Crystal record: RbRu2Ge2 (Fddd)

The starting structure is that of BaRu2Ge2 (Fddd), with Ba replaced by Rb.

Method
The geometry is from PBE (Quantum ESPRESSO, 40 Ry cutoff) under symmetry constraints. Values from the machine-learned potential MACE-MPA-0 follow a separate relaxation.

Computing times, on virtual CPUs of a shared server
Method | k-points | One run
PBE (Quantum ESPRESSO) | 6×6×6 | 2.4 min on 8 CPUs
MACE-MPA-0 | n/a | under 1 s on 1 CPU
One run is the wall time to compute the 10-atom cell from scratch, at fixed geometry with those k-points, plus any analysis of its bands, orbitals and charges, which differs between methods.

The density of states is a broadened average over interpolated bands, and can be 20% or more from the value at the Fermi level itself. The orbitals' densities at the program's own Fermi level add up to more than the PBE density of states. Two such values in three are over 10% too low, and some by half.

Properties
Formation energy (eV/atom): PBE gives −0.033, MACE-MPA-0 gives −0.063
Volume per atom (Å³): PBE gives 22.29, MACE-MPA-0 gives 22.52
Bulk modulus (GPa): MACE-MPA-0 gives 79
Density of states at E_F (states/eV per atom): PBE gives 0.50

It has no band gap in PBE, and the states at the Fermi level are mainly Ru d.

Stability
At 0 K, MACE-MPA-0 finds no imaginary vibration in a supercell of 80 atoms.

Structure
The crystal is orthorhombic (Fddd). Its primitive cell in POSCAR format:
RbRu2Ge2
1.0
0 5.3145 6.1866
3.389 0 6.1866
3.389 5.3145 0
Ge Rb Ru
4 2 4
Direct
0.179 0.821 0.179
0.821 0.179 0.821
0.071 0.429 0.071
0.429 0.071 0.429
0.5 0.5 0.5
0.75 0.75 0.75
0.8752 0.8752 0.1248
0.1248 0.1248 0.8752
0.1252 0.1252 0.3748
0.3748 0.3748 0.1252